Computed properties of TiTa2V5C4 (P3m1)

TiTa2V5C4 was modelled from TiTa2Nb5C4 (P3m1; itself made from Nb2C by substitution) by replacing Nb by V.

How was it computed?
GPAW relaxed the cell in PBEsol, with GPAW's PBE PAW data sets, plane waves to 550 eV, Gaussian smearing of 0.1 eV. That geometry also served for r2SCAN (Quantum ESPRESSO). A copy was also relaxed with the machine-learned potential SevenNet-l3i5.

Computing times, on virtual CPUs of a shared server
Method | k-points | One run
PBEsol (GPAW) | 12×12×2 | 2.9 min on 8 CPUs
r2SCAN (Quantum ESPRESSO) | 12×12×2 | not given
SevenNet-l3i5 | n/a | under 1 s on 1 CPU
One run is the wall time to compute the 12-atom cell from scratch, at fixed geometry with those k-points, plus any analysis of its bands, orbitals and charges, which differs between methods.

The density of states is a broadened average over interpolated bands, and can be 20% or more from the value at the Fermi level itself. The formation energy's elemental references include diamond-cubic C.

Where are the atoms?
The crystal is trigonal (P3m1). Its primitive cell in POSCAR format:
TiTa2V5C4
1.0
2.9564 0 0
-1.4782 2.5603 0
0 0 18.5639
C Ti V Ta
4 1 5 2
Direct
0.3333 0.6667 0.9858
0.3333 0.6667 0.2558
0.3333 0.6667 0.5118
0.3333 0.6667 0.7489
0 0 0.1891
0.6667 0.3333 0.3148
0 0 0.6894
0.6667 0.3333 0.5706
0 0 0.9274
0.6667 0.3333 0.8084
0.6667 0.3333 0.0573
0 0 0.4407

What does the calculation predict?
Formation energy (eV/atom): PBEsol gives −0.505, SevenNet-l3i5 gives −0.515
Volume per atom (Å³): PBEsol gives 11.71, SevenNet-l3i5 gives 12.08
Bulk modulus (GPa): SevenNet-l3i5 gives 200
Density of states within 0.4 eV of E_F (states/eV per atom): PBEsol gives 0.65, r2SCAN gives 0.53

It has no band gap in PBEsol, and the states at the Fermi level are mainly V d. All-electron PBEsol in the program Elk has no result, as it failed a test of convergence.

What is known of its stability?
At 0 K, SevenNet-l3i5 finds no imaginary vibration in a supercell of 48 atoms.